Relaxed structures: IrNi2CuAl4

The amount of Au in IrNi2CuAl4 was varied, by putting it in place of one Ni atom (site 2 of 4) in cells of 32 and 16 atoms. In each cell the atoms and the lattice relaxed.

IrNi2CuAl4 (Pmm2), relaxed in HSE06:
{"group": "Pmm2", "cell": {"a": 2.912, "b": 5.84, "c": 11.769}, "sites": [["Al", "2h", 0.5, 0.2424, 0.1197], ["Al", "2h", 0.5, 0.2433, 0.868], ["Al", "2h", 0.5, 0.2442, 0.6299], ["Al", "2h", 0.5, 0.2457, 0.3819], ["Cu", "1a", 0, 0, 0.253], ["Cu", "1b", 0, 0.5, 0.5061], ["Ir", "1b", 0, 0.5, 0.2503], ["Ir", "1b", 0, 0.5, 0.9949], ["Ni", "1a", 0, 0, 0.5041], ["Ni", "1a", 0, 0, 0.748], ["Ni", "1a", 0, 0, 0.9934], ["Ni", "1b", 0, 0.5, 0.7514]]}

Au substituting for Ni (site 2 of 4) in IrNi2CuAl4 (Pmm2), 12.5% Au, relaxed in r2SCAN:
{"group": "Fmm2", "cell": {"a": 5.902, "b": 11.697, "c": 23.606}, "sites": [["Al", "16e", 0.2378, 0.1289, 0.8118], ["Al", "16e", 0.2402, 0.1249, 0.9367], ["Al", "16e", 0.2485, 0.1211, 0.69], ["Al", "16e", 0.2489, 0.1199, 0.0615], ["Au", "4a", 0, 0, 0.3724], ["Cu", "4a", 0, 0, 0.127], ["Cu", "4a", 0, 0, 0.6268], ["Cu", "8c", 0, 0.2453, 0.2488], ["Ir", "8c", 0, 0.2473, 0.4996], ["Ir", "8c", 0, 0.2499, 0.6261], ["Ni", "4a", 0, 0, 0.251], ["Ni", "4a", 0, 0, 0.4983], ["Ni", "4a", 0, 0, 0.752], ["Ni", "4a", 0, 0, 0.8733], ["Ni", "4a", 0, 0, 0.9976], ["Ni", "8c", 0, 0.2493, 0.8762]]}

Au substituting for Ni (site 2 of 4) in IrNi2CuAl4 (Pmm2), 12.5% Au, relaxed in PBEsol:
{"group": "Fmm2", "cell": {"a": 5.898, "b": 11.682, "c": 23.581}, "sites": [["Al", "16e", 0.2377, 0.1292, 0.8118], ["Al", "16e", 0.2403, 0.1248, 0.9367], ["Al", "16e", 0.2486, 0.1209, 0.6901], ["Al", "16e", 0.2489, 0.1196, 0.0615], ["Au", "4a", 0, 0, 0.3723], ["Cu", "4a", 0, 0, 0.1269], ["Cu", "4a", 0, 0, 0.6269], ["Cu", "8c", 0, 0.2452, 0.2486], ["Ir", "8c", 0, 0.2472, 0.4997], ["Ir", "8c", 0, 0.2499, 0.6261], ["Ni", "4a", 0, 0, 0.2513], ["Ni", "4a", 0, 0, 0.498], ["Ni", "4a", 0, 0, 0.7521], ["Ni", "4a", 0, 0, 0.8732], ["Ni", "4a", 0, 0, 0.9976], ["Ni", "8c", 0, 0.2498, 0.8764]]}

Au substituting for Ni (site 2 of 4) in IrNi2CuAl4 (Pmm2), 25% Au, relaxed in r2SCAN:
16
Lattice="2.9629 0 0 0 5.8997 0 0 0 11.8922" pbc="T T T"
Ir 0 2.95 0.04
Al 1.481 1.409 1.489
Al 1.481 4.491 1.489
Cu 0 0 3.012
Ir 0 2.95 3.006
Al 1.481 1.414 4.491
Al 1.481 4.486 4.491
Cu 0 2.95 5.833
Ni 0 0 5.96
Al 1.481 1.578 7.349
Al 1.481 4.321 7.349
Au 0 0 8.856
Ni 0 2.95 8.976
Al 1.481 1.508 10.458
Al 1.481 4.392 10.458
Ni 0 0 11.879

Au substituting for Ni (site 2 of 4) in IrNi2CuAl4 (Pmm2), 25% Au, relaxed in PBEsol:
16
Lattice="2.9585 0 0 0 5.896 0 0 0 11.8777" pbc="T T T"
Ir 0 2.948 0.043
Al 1.479 1.406 1.486
Al 1.479 4.49 1.486
Cu 0 0 3.007
Ir 0 2.948 3.004
Al 1.479 1.41 4.486
Al 1.479 4.486 4.486
Cu 0 2.948 5.819
Ni 0 0 5.961
Al 1.479 1.581 7.342
Al 1.479 4.315 7.342
Au 0 0 8.842
Ni 0 2.948 8.97
Al 1.479 1.506 10.445
Al 1.479 4.39 10.445
Ni 0 0 11.861

Au substituting for Ni (site 2 of 4) in IrNi2CuAl4 (Pmm2), 25% Au, relaxed in HSE06:
16
Lattice="2.9442 0 0 0 5.9665 0 0 0 11.8834" pbc="T T T"
Ir 0 2.983 0.042
Al 1.472 1.439 1.477
Al 1.472 4.527 1.477
Cu 0 0 2.999
Ir 0 2.983 3
Al 1.472 1.431 4.483
Al 1.472 4.535 4.483
Cu 0 2.983 5.82
Ni 0 0 5.96
Al 1.472 1.599 7.358
Al 1.472 4.368 7.358
Au 0 0 8.865
Ni 0 2.983 8.981
Al 1.472 1.536 10.453
Al 1.472 4.431 10.453
Ni 0 0 11.861
